Relaxed structures: MgHg2SSe2

In MgHg2SSe2, every Hg atom was replaced by Zn or Pb. Each began in the structure of MgHg2SSe2, and the atoms and the lattice relaxed within its symmetry.

MgHg2SSe2 (Cmc21), relaxed in BLYP (VASP):
{"group": "Cmc2_1", "cell": {"a": 13.166, "b": 7.58, "c": 7.168}, "sites": [["Hg", "8b", 0.1614, 0.3242, 0.5213], ["Mg", "4a", 0, 0.1497, 0.0012], ["S", "4a", 0, 0.1453, 0.6529], ["Se", "8b", 0.1575, 0.3259, 0.1334]]}

MgHg2SSe2 (Cmc21), relaxed in HISS (our DFT code):
{"group": "Cmc2_1", "cell": {"a": 12.683, "b": 7.298, "c": 6.906}, "sites": [["Hg", "8b", 0.1618, 0.3251, 0.5217], ["Mg", "4a", 0, 0.1527, 0.001], ["S", "4a", 0, 0.1527, 0.6464], ["Se", "8b", 0.1603, 0.3285, 0.1363]]}

MgZn2SSe2 (Cmc21), relaxed in r2SCAN (our DFT code):
{"group": "Cmc2_1", "cell": {"a": 11.979, "b": 6.946, "c": 6.567}, "sites": [["Mg", "4a", 0, 0.1589, 0.9976], ["S", "4a", 0, 0.1735, 0.371], ["Se", "8b", 0.1703, 0.3381, 0.8542], ["Zn", "8b", 0.1629, 0.3295, 0.4798]]}

MgZn2SSe2 (Cmc21), relaxed in BLYP (VASP):
{"group": "Cmc2_1", "cell": {"a": 12.3, "b": 7.121, "c": 6.742}, "sites": [["Mg", "4a", 0, 0.1577, 0.9981], ["S", "4a", 0, 0.1695, 0.3678], ["Se", "8b", 0.1685, 0.3364, 0.8557], ["Zn", "8b", 0.1625, 0.3283, 0.4796]]}

MgZn2SSe2 (Cmc21), relaxed in HISS (our DFT code):
{"group": "Cmc2_1", "cell": {"a": 11.972, "b": 6.942, "c": 6.557}, "sites": [["Mg", "4a", 0, 0.1585, 0.9975], ["S", "4a", 0, 0.1732, 0.3708], ["Se", "8b", 0.1702, 0.3378, 0.8544], ["Zn", "8b", 0.1629, 0.3295, 0.4797]]}

MgPb2SSe2 (Cmc21), relaxed in r2SCAN (our DFT code):
{"group": "Cmc2_1", "cell": {"a": 17.231, "b": 6.224, "c": 6.205}, "sites": [["Mg", "4a", 0, 0.1749, 0.0161], ["Pb", "8b", 0.1588, 0.2645, 0.5707], ["S", "4a", 0, 0.21, 0.618], ["Se", "8b", 0.1467, 0.2623, 0.0939]]}

MgPb2SSe2 (Cmc21), relaxed in BLYP (VASP) (doubtful: it relaxed to a cell whose proportions differ from the given one's by over 8%):
{"group": "Cmc2_1", "cell": {"a": 17.105, "b": 7.008, "c": 6.624}, "sites": [["Mg", "4a", 0, 0.165, 0.0127], ["Pb", "8b", 0.154, 0.2933, 0.5515], ["S", "4a", 0, 0.1692, 0.6373], ["Se", "8b", 0.1404, 0.2948, 0.1052]]}

MgPb2SSe2 (Cmc21), relaxed in HISS (our DFT code):
{"group": "Cmc2_1", "cell": {"a": 17.208, "b": 6.204, "c": 6.174}, "sites": [["Mg", "4a", 0, 0.1769, 0.0172], ["Pb", "8b", 0.1573, 0.266, 0.5698], ["S", "4a", 0, 0.2086, 0.6176], ["Se", "8b", 0.1465, 0.2644, 0.0945]]}

MgPb2SSe2 (Cmc21), held on the lattice of MgHg2SSe2, relaxed in r2SCAN (our DFT code):
{"group": "Cmc2_1", "cell": {"a": 12.76, "b": 7.344, "c": 6.945}, "sites": [["Mg", "4a", 0, 0.2185, 0.0259], ["Pb", "8b", 0.1418, 0.2296, 0.4854], ["S", "4a", 0, 0.0315, 0.7535], ["Se", "8b", 0.1628, 0.3962, 0.1066]]}

MgPb2SSe2 (Cmc21), held on the lattice of MgHg2SSe2, relaxed in PBEsol (our DFT code):
{"group": "Cmc2_1", "cell": {"a": 12.664, "b": 7.299, "c": 6.91}, "sites": [["Mg", "4a", 0, 0.2398, 0.0143], ["Pb", "8b", 0.1518, 0.2014, 0.4738], ["S", "4a", 0, 0.0378, 0.7382], ["Se", "8b", 0.1557, 0.4311, 0.1317]]}

MgPb2SSe2 (Cmc21), held on the lattice of MgHg2SSe2, relaxed in BLYP (VASP):
{"group": "Cmc2_1", "cell": {"a": 13.165, "b": 7.58, "c": 7.167}, "sites": [["Mg", "4a", 0, 0.2068, 0.0297], ["Pb", "8b", 0.1436, 0.2372, 0.4875], ["S", "4a", 0, 0.0359, 0.7531], ["Se", "8b", 0.1598, 0.3883, 0.1028]]}

MgPb2SSe2 (Cmc21), held on the lattice of MgHg2SSe2, relaxed in HISS (our DFT code):
{"group": "Cmc2_1", "cell": {"a": 12.682, "b": 7.298, "c": 6.907}, "sites": [["Mg", "4a", 0, 0.2164, 0.0267], ["Pb", "8b", 0.1393, 0.2361, 0.4869], ["S", "4a", 0, 0.0291, 0.7559], ["Se", "8b", 0.1661, 0.3899, 0.1035]]}
